Relaxed structures: SrLaAu3

Films of SrLaAu3 with (001) faces were cut to different thicknesses. Each has the bulk's composition, and bare surfaces. Indices refer to the conventional cell of the ordered crystal (Cmcm). The in-plane lattice was held at the bulk's, and all atoms relaxed.

SrLaAu3 (Cmcm), relaxed in PBEsol:
{"group": "Cmcm", "cell": {"a": 3.965, "b": 28.5, "c": 4.571}, "sites": [["Au", "4c", 0, 0.315, 0.25], ["Au", "4c", 0, 0.3792, 0.75], ["Au", "4c", 0, 0.4743, 0.75], ["La", "4c", 0, 0.2019, 0.25], ["Sr", "4c", 0, 0.0713, 0.75]]}

The (001) surface of SrLaAu3 (Cmcm), 4.6 Å film, relaxed in r2SCAN:
10
Lattice="14.5866 -0.0096 0 -0.5567 4.0009 0 0 0 15.2852" pbc="T T F"
Au 13.693 1.905 6.217
Au 10.9 1.517 6.354
Au 5.191 2.761 6.545
La 8.331 3.198 6.616
Sr 1.846 0.257 6.971
Sr 12.184 3.734 8.314
La 5.699 0.793 8.669
Au 8.839 1.23 8.74
Au 3.13 2.475 8.931
Au 0.337 2.086 9.069

The (001) surface of SrLaAu3 (Cmcm), 4.6 Å film, relaxed in PBEsol:
10
Lattice="14.3874 0.0001 0 -0.5465 3.9275 0 0 0 15.2852" pbc="T T F"
Au 13.474 1.875 6.307
Au 10.731 1.493 6.363
Au 5.073 2.708 6.624
La 8.164 3.138 6.554
Sr 1.876 0.261 6.94
Sr 11.965 3.667 8.345
La 5.677 0.79 8.731
Au 8.768 1.22 8.661
Au 3.11 2.434 8.922
Au 0.367 2.053 8.979

The (001) surface of SrLaAu3 (Cmcm), 6.9 Å film, relaxed in r2SCAN:
15
Lattice="14.5866 -0.0096 0 -0.5567 4.0009 0 0 0 17.5704" pbc="T T F"
Au 10.838 1.508 6.438
Au 13.534 1.883 6.463
Au 5.211 2.764 6.564
La 8.336 3.199 6.557
Sr 1.881 0.262 6.7
La 5.763 0.802 8.785
Au 8.968 1.248 8.785
Au 0.397 2.094 8.785
Au 3.158 2.478 8.785
Sr 11.995 3.708 8.785
Sr 1.881 0.262 10.871
Au 5.211 2.764 11.006
La 8.336 3.199 11.014
Au 10.838 1.508 11.132
Au 13.534 1.883 11.108

The (001) surface of SrLaAu3 (Cmcm), 6.9 Å film, relaxed in PBEsol:
15
Lattice="14.3874 0.0001 0 -0.5465 3.9275 0 0 0 17.5704" pbc="T T F"
Au 10.684 1.487 6.473
Au 13.352 1.858 6.488
Au 5.096 2.711 6.588
La 8.195 3.142 6.572
Sr 1.897 0.264 6.712
La 5.719 0.796 8.785
Au 8.888 1.237 8.785
Au 0.4 2.057 8.785
Au 3.128 2.437 8.785
Sr 11.816 3.646 8.785
Sr 1.897 0.264 10.859
Au 5.096 2.711 10.982
La 8.195 3.142 10.999
Au 10.684 1.487 11.097
Au 13.352 1.858 11.083

The (001) surface of SrLaAu3 (Cmcm), 9.1 Å film, relaxed in r2SCAN:
20
Lattice="14.5866 -0.0096 0 -0.5567 4.0009 0 0 0 19.8556" pbc="T T F"
Au 10.909 1.518 6.375
Au 13.632 1.897 6.469
Au 5.23 2.767 6.499
La 8.379 3.205 6.602
Sr 1.942 0.27 6.744
La 5.779 0.804 8.695
Sr 12.009 3.71 8.696
Au 8.993 1.251 8.784
Au 0.493 2.108 8.828
Au 3.217 2.487 8.796
Au 13.537 1.883 11.028
Au 10.813 1.504 11.059
Au 5.037 2.74 11.071
Sr 2.021 0.281 11.16
La 8.251 3.187 11.16
Sr 12.088 3.721 13.112
La 5.651 0.786 13.253
Au 8.8 1.224 13.357
Au 0.398 2.094 13.387
Au 3.121 2.473 13.481

The (001) surface of SrLaAu3 (Cmcm), 9.1 Å film, relaxed in PBEsol:
20
Lattice="14.3874 0.0001 0 -0.5465 3.9275 0 0 0 19.8556" pbc="T T F"
Au 10.716 1.491 6.42
Au 13.411 1.866 6.495
Au 5.066 2.707 6.565
La 8.199 3.143 6.597
Sr 1.947 0.271 6.763
La 5.707 0.794 8.737
Sr 11.831 3.648 8.697
Au 8.885 1.236 8.765
Au 0.465 2.066 8.814
Au 3.16 2.441 8.843
Au 10.681 1.486 11.012
Au 13.376 1.861 11.041
Au 4.956 2.691 11.091
La 8.134 3.133 11.118
Sr 2.01 0.28 11.158
Sr 11.894 3.657 13.093
La 5.642 0.785 13.258
Au 8.775 1.221 13.291
Au 0.43 2.062 13.361
Au 3.125 2.437 13.436
